Relaxed structures: NpCu4Al8

Biaxial strain was applied to NpCu4Al8 in the (001) plane. Positive strain is tensile. Indices refer to the conventional cell of the ordered crystal (I4/mmm). The atoms and the rest of the lattice relaxed, so that the only stress is the imposed one.

NpCu4Al8 (I4/mmm), spin-polarized, relaxed in PBEsol:
{"group": "I4/mmm", "cell": {"a": 8.739, "c": 5.054}, "sites": [["Al", "8i", 0, 0.3455, 0], ["Al", "8j", 0, 0.2175, 0.5], ["Cu", "8f", 0.25, 0.25, 0.25], ["Np", "2a", 0, 0, 0]]}

NpCu4Al8 (I4/mmm), spin-polarized, relaxed in r2SCAN:
{"group": "I4/mmm", "cell": {"a": 8.774, "c": 5.066}, "sites": [["Al", "8i", 0, 0.3473, 0], ["Al", "8j", 0, 0.2189, 0.5], ["Cu", "8f", 0.25, 0.25, 0.25], ["Np", "2a", 0, 0, 0]]}

NpCu4Al8 (I4/mmm), +1.5% biaxial strain in the (001) plane, spin-polarized, relaxed in PBEsol:
{"group": "I4/mmm", "cell": {"a": 8.87, "c": 5.013}, "sites": [["Al", "8i", 0, 0.3461, 0], ["Al", "8j", 0, 0.2173, 0.5], ["Cu", "8f", 0.25, 0.25, 0.25], ["Np", "2a", 0, 0, 0]]}

NpCu4Al8 (I4/mmm), +1.5% biaxial strain in the (001) plane, spin-polarized, relaxed in r2SCAN:
{"group": "I4/mmm", "cell": {"a": 8.905, "c": 5.032}, "sites": [["Al", "8i", 0, 0.348, 0], ["Al", "8j", 0, 0.2189, 0.5], ["Cu", "8f", 0.25, 0.25, 0.25], ["Np", "2a", 0, 0, 0]]}

NpCu4Al8 (I4/mmm), +3% biaxial strain in the (001) plane, spin-polarized, relaxed in PBEsol:
{"group": "I4/mmm", "cell": {"a": 9.001, "c": 4.97}, "sites": [["Al", "8i", 0, 0.3466, 0], ["Al", "8j", 0, 0.2168, 0.5], ["Cu", "8f", 0.25, 0.25, 0.25], ["Np", "2a", 0, 0, 0]]}

NpCu4Al8 (I4/mmm), +3% biaxial strain in the (001) plane, spin-polarized, relaxed in r2SCAN:
{"group": "I4/mmm", "cell": {"a": 9.037, "c": 4.996}, "sites": [["Al", "8i", 0, 0.3486, 0], ["Al", "8j", 0, 0.2188, 0.5], ["Cu", "8f", 0.25, 0.25, 0.25], ["Np", "2a", 0, 0, 0]]}

NpCu4Al8 (I4/mmm), +4.5% biaxial strain in the (001) plane, spin-polarized, relaxed in PBEsol:
{"group": "I4/mmm", "cell": {"a": 9.132, "c": 4.927}, "sites": [["Al", "8i", 0, 0.347, 0], ["Al", "8j", 0, 0.2162, 0.5], ["Cu", "8f", 0.25, 0.25, 0.25], ["Np", "2a", 0, 0, 0]]}

NpCu4Al8 (I4/mmm), +4.5% biaxial strain in the (001) plane, spin-polarized, relaxed in r2SCAN:
{"group": "I4/mmm", "cell": {"a": 9.169, "c": 4.954}, "sites": [["Al", "8i", 0, 0.349, 0], ["Al", "8j", 0, 0.2185, 0.5], ["Cu", "8f", 0.25, 0.25, 0.25], ["Np", "2a", 0, 0, 0]]}

NpCu4Al8 (I4/mmm), +4.5% biaxial strain in the (001) plane, other dimensions held, spin-polarized, relaxed in PBEsol:
{"group": "I4/mmm", "cell": {"a": 9.132, "c": 5.053}, "sites": [["Al", "8i", 0, 0.346, 0], ["Al", "8j", 0, 0.2172, 0.5], ["Cu", "8f", 0.25, 0.25, 0.25], ["Np", "2a", 0, 0, 0]]}

NpCu4Al8 (I4/mmm), +4.5% biaxial strain in the (001) plane, other dimensions held, spin-polarized, relaxed in r2SCAN:
{"group": "I4/mmm", "cell": {"a": 9.169, "c": 5.067}, "sites": [["Al", "8i", 0, 0.3485, 0], ["Al", "8j", 0, 0.2194, 0.5], ["Cu", "8f", 0.25, 0.25, 0.25], ["Np", "2a", 0, 0, 0]]}
